Relaxed structures: Sb2Te3

Shear strain was applied to Sb2Te3 between [1-100] and [0001]. The strain is the decrease of the right angle between them, in hundredths of a radian. Only the atoms relaxed in the strained cells.

Sb2Te3 (R-3m), relaxed in HSE06+D3 (VASP):
{"group": "R-3m", "cell": {"a": 4.262, "c": 30.617}, "sites": [["Sb", "6c", 0, 0, 0.3975], ["Te", "3a", 0, 0, 0], ["Te", "6c", 0, 0, 0.2142]]}

Sb2Te3 (R-3m), relaxed in rev-vdW-DF2 (VASP):
{"group": "R-3m", "cell": {"a": 4.319, "c": 30.322}, "sites": [["Sb", "6c", 0, 0, 0.3987], ["Te", "3a", 0, 0, 0], ["Te", "6c", 0, 0, 0.2113]]}

Sb2Te3 (R-3m), relaxed in SCAN+rVV10 (VASP):
{"group": "R-3m", "cell": {"a": 4.293, "c": 30.346}, "sites": [["Sb", "6c", 0, 0, 0.398], ["Te", "3a", 0, 0, 0], ["Te", "6c", 0, 0, 0.2123]]}

Sb2Te3 (R-3m), relaxed in PBEsol+D3(BJ) (SIESTA):
{"group": "R-3m", "cell": {"a": 4.255, "c": 29.277}, "sites": [["Sb", "6c", 0, 0, 0.3997], ["Te", "3a", 0, 0, 0], ["Te", "6c", 0, 0, 0.2081]]}

Sb2Te3 (R-3m), +1.12% shear strain between [1-100] and [0001], relaxed in HSE06+D3 (VASP):
{"group": "C2/m", "cell": {"a": 7.382, "b": 4.262, "c": 10.472, "beta": 102.95}, "sites": [["Sb", "4i", 0.105, 0.5, 0.8076], ["Te", "2a", 0, 0, 0], ["Te", "4i", 0.2187, 0, 0.6427]]}

Sb2Te3 (R-3m), +1.12% shear strain between [1-100] and [0001], relaxed in rev-vdW-DF2 (VASP):
{"group": "C2/m", "cell": {"a": 7.481, "b": 4.319, "c": 10.383, "beta": 103.25}, "sites": [["Sb", "4i", 0.1032, 0.5, 0.804], ["Te", "2a", 0, 0, 0], ["Te", "4i", 0.215, 0, 0.6338]]}

Sb2Te3 (R-3m), +1.12% shear strain between [1-100] and [0001], relaxed in r2SCAN+D3(BJ) (VASP):
{"group": "C2/m", "cell": {"a": 7.413, "b": 4.28, "c": 10.572, "beta": 102.87}, "sites": [["Sb", "4i", 0.1053, 0.5, 0.8087], ["Te", "2a", 0, 0, 0], ["Te", "4i", 0.2191, 0, 0.6439]]}

Sb2Te3 (R-3m), +1.12% shear strain between [1-100] and [0001], relaxed in SCAN+rVV10 (VASP):
{"group": "C2/m", "cell": {"a": 7.436, "b": 4.293, "c": 10.388, "beta": 103.16}, "sites": [["Sb", "4i", 0.1043, 0.5, 0.806], ["Te", "2a", 0, 0, 0], ["Te", "4i", 0.2165, 0, 0.6368]]}

Sb2Te3 (R-3m), +1.12% shear strain between [1-100] and [0001], relaxed in PBEsol+D3(BJ) (SIESTA):
{"group": "C2/m", "cell": {"a": 7.371, "b": 4.255, "c": 10.037, "beta": 103.53}, "sites": [["Sb", "4i", 0.1014, 0.5, 0.8009], ["Te", "2a", 0, 0, 0], ["Te", "4i", 0.2108, 0, 0.6243]]}

Sb2Te3 (R-3m), +2.25% shear strain between [1-100] and [0001], relaxed in HSE06+D3 (VASP):
{"group": "C2/m", "cell": {"a": 7.382, "b": 4.262, "c": 10.445, "beta": 102.33}, "sites": [["Sb", "4i", 0.1077, 0.5, 0.8078], ["Te", "2a", 0, 0, 0], ["Te", "4i", 0.2236, 0, 0.6429]]}

Sb2Te3 (R-3m), +2.25% shear strain between [1-100] and [0001], relaxed in rev-vdW-DF2 (VASP):
{"group": "C2/m", "cell": {"a": 7.482, "b": 4.319, "c": 10.356, "beta": 102.64}, "sites": [["Sb", "4i", 0.1054, 0.5, 0.8041], ["Te", "2a", 0, 0, 0], ["Te", "4i", 0.2191, 0, 0.634]]}

Sb2Te3 (R-3m), +2.25% shear strain between [1-100] and [0001], relaxed in r2SCAN+D3(BJ) (VASP):
{"group": "C2/m", "cell": {"a": 7.414, "b": 4.28, "c": 10.545, "beta": 102.26}, "sites": [["Sb", "4i", 0.1081, 0.5, 0.8088], ["Te", "2a", 0, 0, 0], ["Te", "4i", 0.224, 0, 0.644]]}

Sb2Te3 (R-3m), +2.25% shear strain between [1-100] and [0001], relaxed in SCAN+rVV10 (VASP):
{"group": "C2/m", "cell": {"a": 7.436, "b": 4.293, "c": 10.362, "beta": 102.55}, "sites": [["Sb", "4i", 0.1071, 0.5, 0.8061], ["Te", "2a", 0, 0, 0], ["Te", "4i", 0.2214, 0, 0.637]]}

Sb2Te3 (R-3m), +2.25% shear strain between [1-100] and [0001], relaxed in PBEsol+D3(BJ) (SIESTA):
{"group": "C2/m", "cell": {"a": 7.371, "b": 4.255, "c": 10.01, "beta": 102.92}, "sites": [["Sb", "4i", 0.1029, 0.5, 0.801], ["Te", "2a", 0, 0, 0], ["Te", "4i", 0.2138, 0, 0.6245]]}

Sb2Te3 (R-3m), +3.38% shear strain between [1-100] and [0001], relaxed in HSE06+D3 (VASP):
{"group": "C2/m", "cell": {"a": 7.383, "b": 4.262, "c": 10.418, "beta": 101.72}, "sites": [["Sb", "4i", 0.1107, 0.5, 0.808], ["Te", "2a", 0, 0, 0], ["Te", "4i", 0.2287, 0, 0.6432]]}

Sb2Te3 (R-3m), +3.38% shear strain between [1-100] and [0001], relaxed in rev-vdW-DF2 (VASP):
{"group": "C2/m", "cell": {"a": 7.482, "b": 4.319, "c": 10.329, "beta": 102.03}, "sites": [["Sb", "4i", 0.1079, 0.5, 0.8045], ["Te", "2a", 0, 0, 0], ["Te", "4i", 0.2237, 0, 0.6346]]}

Sb2Te3 (R-3m), +3.38% shear strain between [1-100] and [0001], relaxed in r2SCAN+D3(BJ) (VASP):
{"group": "C2/m", "cell": {"a": 7.414, "b": 4.28, "c": 10.519, "beta": 101.64}, "sites": [["Sb", "4i", 0.111, 0.5, 0.809], ["Te", "2a", 0, 0, 0], ["Te", "4i", 0.229, 0, 0.6442]]}

Sb2Te3 (R-3m), +3.38% shear strain between [1-100] and [0001], relaxed in SCAN+rVV10 (VASP):
{"group": "C2/m", "cell": {"a": 7.437, "b": 4.293, "c": 10.335, "beta": 101.93}, "sites": [["Sb", "4i", 0.1099, 0.5, 0.8064], ["Te", "2a", 0, 0, 0], ["Te", "4i", 0.2262, 0, 0.6373]]}

Sb2Te3 (R-3m), +3.38% shear strain between [1-100] and [0001], relaxed in PBEsol+D3(BJ) (SIESTA):
{"group": "C2/m", "cell": {"a": 7.372, "b": 4.255, "c": 9.984, "beta": 102.3}, "sites": [["Sb", "4i", 0.1046, 0.5, 0.8014], ["Te", "2a", 0, 0, 0], ["Te", "4i", 0.2172, 0, 0.6251]]}
